Crystal record: AgAl2Au (Cmmm)

AgAl2Au was modelled from AgIn2Sn (Cmmm; itself made from In by substitution) by replacing Sn by Au, then replacing In by Al.

How was it computed?
VASP relaxed the cell in LDA, with PBE PAW potentials (Al, Ag, Au), a 450 eV cutoff, Gaussian smearing of 0.1 eV. That geometry also served for r2SCAN (VASP). A copy was also relaxed with the machine-learned potential PET-OMat-S.

Computing times, on virtual CPUs of a shared server
Method | k-points | One run
LDA (VASP) | 15×15×4 | 80 s on 1 CPU
r2SCAN (VASP) | 15×15×4 | 6.2 min on 1 CPU
PET-OMat-S | n/a | under 1 s on 1 CPU
One run is the wall time to compute the 4-atom cell from scratch, at fixed geometry with those k-points, plus any analysis of its bands, orbitals and charges, which differs between methods.

A machine-learned potential finds that this structure, once disturbed, distorts and gains at least 118 meV per atom. The density of states is a broadened average over interpolated bands, and can be 20% or more from the value at the Fermi level itself.

Where are the atoms?
The crystal is orthorhombic (Cmmm). Its primitive cell in JSON:
{"lattice_angstrom": [[1.4262, -2.6046, 0.0], [1.4262, 2.6046, 0.0], [0.0, 0.0, 8.8375]], "species": ["Ag", "Al", "Al", "Au"], "fractional": [[0.0, 0.0, 0.5], [0.5, 0.5, 0.7514], [0.5, 0.5, 0.2486], [0.0, 0.0, 0.0]]}

What is known of its stability?
At 0 K, LDA finds it unstable, with imaginary vibration at the zone centre (down to 94i cm⁻¹).

What does the calculation predict?
Formation energy (eV/atom): LDA gives −0.093, PET-OMat-S gives −0.082
Volume per atom (Å³): LDA gives 16.41, PET-OMat-S gives 17.41
Density of states at E_F (states/eV per atom): LDA gives 0.28, r2SCAN gives 0.25
Highest phonon at Γ (cm⁻¹): LDA gives 319, PET-OMat-S gives 280

It has no band gap in LDA. Local-orbital vdW-DF in the program SIESTA has no result, as its cell changes shape by over a third as it relaxes.